Relaxed structures: Al3P2As

In Al3P2As, one P atom in 16 (site 4 of 4) was replaced by Se or Sb. All runs used one cell of 48 atoms, in which the atoms and the lattice relaxed.

Se substituting for P (site 4 of 4) in Al3P2As (P3m1), 1 in 16, relaxed in PBE:
{"group": "P3m1", "cell": {"a": 7.911, "c": 19.354}, "sites": [["Al", "1a", 0, 0, 0.1669], ["Al", "1a", 0, 0, 0.4926], ["Al", "1a", 0, 0, 0.8328], ["Al", "1b", "1/3", "2/3", 0.0056], ["Al", "1b", "1/3", "2/3", 0.3298], ["Al", "1b", "1/3", "2/3", 0.6655], ["Al", "3d", 0.0001, 0.5, 0.4921], ["Al", "3d", 0.0004, 0.5002, 0.1674], ["Al", "3d", 0.0022, 0.5011, 0.84], ["Al", "3d", 0.3332, 0.1666, 0.3295], ["Al", "3d", 0.3342, 0.1671, 0.6656], ["Al", "3d", 0.3537, 0.1769, 0.0061], ["As", "1a", 0, 0, 0.6215], ["As", "1b", "1/3", "2/3", 0.7941], ["As", "3d", 0.0001, 0.5001, 0.6209], ["As", "3d", 0.3368, 0.1684, 0.7944], ["P", "1a", 0, 0, 0.2902], ["P", "1b", "1/3", "2/3", 0.1282], ["P", "1b", "1/3", "2/3", 0.4537], ["P", "3d", 0, 0.5, 0.2907], ["P", "3d", 0.0037, 0.5018, 0.9635], ["P", "3d", 0.3329, 0.1664, 0.4535], ["P", "3d", 0.3341, 0.167, 0.128], ["Se", "1a", 0, 0, 0.9635]]}

Sb substituting for P (site 4 of 4) in Al3P2As (P3m1), 1 in 16, relaxed in PBE:
{"group": "P3m1", "cell": {"a": 7.918, "c": 19.506}, "sites": [["Al", "1a", 0, 0, 0.1665], ["Al", "1a", 0, 0, 0.4938], ["Al", "1a", 0, 0, 0.8267], ["Al", "1b", "1/3", "2/3", 0.005], ["Al", "1b", "1/3", "2/3", 0.3312], ["Al", "1b", "1/3", "2/3", 0.6666], ["Al", "3d", 0.0004, 0.5002, 0.4924], ["Al", "3d", 0.0005, 0.5002, 0.1694], ["Al", "3d", 0.3323, 0.1662, 0.3308], ["Al", "3d", 0.3366, 0.1683, 0.6642], ["Al", "3d", 0.3531, 0.1766, 0.0072], ["Al", "3d", 0.5003, 0.0007, 0.8399], ["As", "1a", 0, 0, 0.6215], ["As", "1b", "1/3", "2/3", 0.7949], ["As", "3d", 0.002, 0.501, 0.6197], ["As", "3d", 0.3398, 0.1699, 0.7911], ["P", "1a", 0, 0, 0.29], ["P", "1b", "1/3", "2/3", 0.1283], ["P", "1b", "1/3", "2/3", 0.4536], ["P", "3d", 0.0004, 0.5002, 0.292], ["P", "3d", 0.0005, 0.5002, 0.9636], ["P", "3d", 0.3327, 0.1663, 0.4538], ["P", "3d", 0.3367, 0.1683, 0.1297], ["Sb", "1a", 0, 0, 0.9606]]}
